Relaxed structures: ZrSe2

In ZrSe2, one Se atom in 24 (site 2 of 2) was replaced by P, Sb or I. All runs used one cell of 36 atoms, in which the atoms and the lattice relaxed.

ZrSe2 (P63/mmc), relaxed in r2SCAN+D3(BJ)-ATM:
{"group": "P6_3/mmc", "cell": {"a": 3.738, "c": 25.343}, "sites": [["Se", "4f", "1/3", "2/3", 0.0627], ["Se", "4f", "1/3", "2/3", 0.6844], ["Zr", "2a", 0, 0, 0], ["Zr", "2b", 0, 0, 0.25]]}

ZrSe2 (P63/mmc), relaxed in HSE06+D3(BJ):
{"group": "P6_3/mmc", "cell": {"a": 3.672, "c": 24.401}, "sites": [["Se", "4f", "1/3", "2/3", 0.0655], ["Se", "4f", "1/3", "2/3", 0.6819], ["Zr", "2a", 0, 0, 0], ["Zr", "2b", 0, 0, 0.25]]}

P substituting for Se (site 2 of 2) in ZrSe2 (P63/mmc), 1 in 24, relaxed in r2SCAN+D3(BJ):
{"group": "P31m", "cell": {"a": 6.507, "c": 24.99}, "sites": [["P", "1a", 0, 0, 0.2896], ["Se", "1a", 0, 0, 0.1947], ["Se", "1a", 0, 0, 0.5627], ["Se", "1a", 0, 0, 0.9382], ["Se", "2b", "1/3", "2/3", 0.1816], ["Se", "2b", "1/3", "2/3", 0.3192], ["Se", "2b", "1/3", "2/3", 0.5626], ["Se", "2b", "1/3", "2/3", 0.9382], ["Se", "3c", 0, 0.6666, 0.8167], ["Se", "3c", 0, 0.6666, 0.6842], ["Se", "3c", 0, 0.6676, 0.0647], ["Se", "3c", 0, 0.6678, 0.4362], ["Zr", "3c", 0, 0.3333, 0.7505], ["Zr", "3c", 0, 0.3335, 0.0012], ["Zr", "3c", 0, 0.3335, 0.4997], ["Zr", "3c", 0, 0.3674, 0.2507]]}

P substituting for Se (site 2 of 2) in ZrSe2 (P63/mmc), 1 in 24, relaxed in rVV10:
{"group": "P31m", "cell": {"a": 6.573, "c": 24.984}, "sites": [["P", "1a", 0, 0, 0.2907], ["Se", "1a", 0, 0, 0.1929], ["Se", "1a", 0, 0, 0.564], ["Se", "1a", 0, 0, 0.9368], ["Se", "2b", "1/3", "2/3", 0.1805], ["Se", "2b", "1/3", "2/3", 0.3203], ["Se", "2b", "1/3", "2/3", 0.564], ["Se", "2b", "1/3", "2/3", 0.9369], ["Se", "3c", 0, 0.6666, 0.8179], ["Se", "3c", 0, 0.6666, 0.6831], ["Se", "3c", 0, 0.668, 0.0658], ["Se", "3c", 0, 0.6682, 0.435], ["Zr", "3c", 0, "1/3", 0.7505], ["Zr", "3c", 0, 0.3335, 0.0011], ["Zr", "3c", 0, 0.3336, 0.4998], ["Zr", "3c", 0, 0.366, 0.2507]]}

P substituting for Se (site 2 of 2) in ZrSe2 (P63/mmc), 1 in 24, relaxed in r2SCAN+D3(BJ)-ATM:
{"group": "P31m", "cell": {"a": 6.515, "c": 25.164}, "sites": [["P", "1a", 0, 0, 0.2888], ["Se", "1a", 0, 0, 0.1945], ["Se", "1a", 0, 0, 0.5624], ["Se", "1a", 0, 0, 0.9386], ["Se", "2b", "1/3", "2/3", 0.182], ["Se", "2b", "1/3", "2/3", 0.3187], ["Se", "2b", "1/3", "2/3", 0.5623], ["Se", "2b", "1/3", "2/3", 0.9387], ["Se", "3c", 0, 0.6666, 0.8163], ["Se", "3c", 0, 0.6666, 0.6847], ["Se", "3c", 0, 0.6675, 0.0642], ["Se", "3c", 0, 0.6677, 0.4368], ["Zr", "3c", 0, 0.3333, 0.7505], ["Zr", "3c", 0, 0.3334, 0.0012], ["Zr", "3c", 0, 0.3335, 0.4998], ["Zr", "3c", 0, 0.3674, 0.2506]]}

Sb substituting for Se (site 2 of 2) in ZrSe2 (P63/mmc), 1 in 24, relaxed in r2SCAN+D3(BJ):
{"group": "P31m", "cell": {"a": 6.525, "c": 24.884}, "sites": [["Sb", "1a", 0, 0, 0.3138], ["Se", "1a", 0, 0, 0.2031], ["Se", "1a", 0, 0, 0.5613], ["Se", "1a", 0, 0, 0.9373], ["Se", "2b", "1/3", "2/3", 0.1811], ["Se", "2b", "1/3", "2/3", 0.3197], ["Se", "2b", "1/3", "2/3", 0.5612], ["Se", "2b", "1/3", "2/3", 0.9374], ["Se", "3c", 0, 0.6666, 0.6827], ["Se", "3c", 0, 0.6666, 0.8155], ["Se", "3c", 0, 0.6678, 0.064], ["Se", "3c", 0, 0.669, 0.4344], ["Zr", "3c", 0, "1/3", 0.7492], ["Zr", "3c", 0, 0.3335, 0.4984], ["Zr", "3c", 0, 0.3335, 0.0004], ["Zr", "3c", 0, 0.3737, 0.2507]]}

Sb substituting for Se (site 2 of 2) in ZrSe2 (P63/mmc), 1 in 24, relaxed in rVV10:
{"group": "P31m", "cell": {"a": 6.589, "c": 24.903}, "sites": [["Sb", "1a", 0, 0, 0.3161], ["Se", "1a", 0, 0, 0.2006], ["Se", "1a", 0, 0, 0.5631], ["Se", "1a", 0, 0, 0.9359], ["Se", "2b", "1/3", "2/3", 0.1795], ["Se", "2b", "1/3", "2/3", 0.3201], ["Se", "2b", "1/3", "2/3", 0.5629], ["Se", "2b", "1/3", "2/3", 0.9359], ["Se", "3c", 0, 0.6665, 0.6818], ["Se", "3c", 0, 0.6666, 0.8168], ["Se", "3c", 0, 0.6682, 0.065], ["Se", "3c", 0, 0.6697, 0.4336], ["Zr", "3c", 0, 0.3333, 0.7494], ["Zr", "3c", 0, 0.3335, 0.499], ["Zr", "3c", 0, 0.3336, 0.0001], ["Zr", "3c", 0, 0.3715, 0.2501]]}

Sb substituting for Se (site 2 of 2) in ZrSe2 (P63/mmc), 1 in 24, relaxed in r2SCAN+D3(BJ)-ATM:
{"group": "P31m", "cell": {"a": 6.535, "c": 25.05}, "sites": [["Sb", "1a", 0, 0, 0.3132], ["Se", "1a", 0, 0, 0.2038], ["Se", "1a", 0, 0, 0.5608], ["Se", "1a", 0, 0, 0.9378], ["Se", "2b", "1/3", "2/3", 0.1816], ["Se", "2b", "1/3", "2/3", 0.3193], ["Se", "2b", "1/3", "2/3", 0.5606], ["Se", "2b", "1/3", "2/3", 0.9378], ["Se", "3c", 0, 0.6666, 0.6831], ["Se", "3c", 0, 0.6666, 0.815], ["Se", "3c", 0, 0.6677, 0.0636], ["Se", "3c", 0, 0.6688, 0.4348], ["Zr", "3c", 0, 0.3333, 0.7491], ["Zr", "3c", 0, 0.3334, 0.4983], ["Zr", "3c", 0, 0.3335, 0.0005], ["Zr", "3c", 0, 0.3744, 0.2508]]}

I substituting for Se (site 2 of 2) in ZrSe2 (P63/mmc), 1 in 24, relaxed in r2SCAN+D3(BJ):
{"group": "P31m", "cell": {"a": 6.476, "c": 25.417}, "sites": [["I", "1a", 0, 0, 0.3231], ["Se", "1a", 0, 0, 0.1852], ["Se", "1a", 0, 0, 0.5663], ["Se", "1a", 0, 0, 0.9361], ["Se", "2b", "1/3", "2/3", 0.1784], ["Se", "2b", "1/3", "2/3", 0.3107], ["Se", "2b", "1/3", "2/3", 0.5663], ["Se", "2b", "1/3", "2/3", 0.9361], ["Se", "3c", 0, 0.6652, 0.4413], ["Se", "3c", 0, 0.6667, 0.8165], ["Se", "3c", 0, 0.6667, 0.6859], ["Se", "3c", 0, 0.667, 0.061], ["Zr", "3c", 0, 0.3331, 0.504], ["Zr", "3c", 0, 0.3333, 0.7512], ["Zr", "3c", 0, 0.3334, 0.9984], ["Zr", "3c", 0, 0.3451, 0.2438]]}

I substituting for Se (site 2 of 2) in ZrSe2 (P63/mmc), 1 in 24, relaxed in rVV10:
{"group": "P31m", "cell": {"a": 6.544, "c": 25.397}, "sites": [["I", "1a", 0, 0, 0.3244], ["Se", "1a", 0, 0, 0.1843], ["Se", "1a", 0, 0, 0.5674], ["Se", "1a", 0, 0, 0.9348], ["Se", "2b", "1/3", "2/3", 0.1774], ["Se", "2b", "1/3", "2/3", 0.3122], ["Se", "2b", "1/3", "2/3", 0.5674], ["Se", "2b", "1/3", "2/3", 0.9348], ["Se", "3c", 0, 0.6648, 0.44], ["Se", "3c", 0, 0.6667, 0.8176], ["Se", "3c", 0, 0.6667, 0.6846], ["Se", "3c", 0, 0.6671, 0.0622], ["Zr", "3c", 0, 0.333, 0.5039], ["Zr", "3c", 0, 0.3333, 0.7512], ["Zr", "3c", 0, 0.3334, 0.9983], ["Zr", "3c", 0, 0.3454, 0.2439]]}

I substituting for Se (site 2 of 2) in ZrSe2 (P63/mmc), 1 in 24, relaxed in r2SCAN+D3(BJ)-ATM:
{"group": "P31m", "cell": {"a": 6.483, "c": 25.592}, "sites": [["I", "1a", 0, 0, 0.3226], ["Se", "1a", 0, 0, 0.1857], ["Se", "1a", 0, 0, 0.5659], ["Se", "1a", 0, 0, 0.9364], ["Se", "2b", "1/3", "2/3", 0.1787], ["Se", "2b", "1/3", "2/3", 0.3102], ["Se", "2b", "1/3", "2/3", 0.5659], ["Se", "2b", "1/3", "2/3", 0.9364], ["Se", "3c", 0, 0.6654, 0.4418], ["Se", "3c", 0, 0.6667, 0.8161], ["Se", "3c", 0, 0.6667, 0.6863], ["Se", "3c", 0, 0.6669, 0.0605], ["Zr", "3c", 0, 0.3331, 0.504], ["Zr", "3c", 0, 0.3334, 0.7513], ["Zr", "3c", 0, 0.3334, 0.9984], ["Zr", "3c", 0, 0.3454, 0.2437]]}
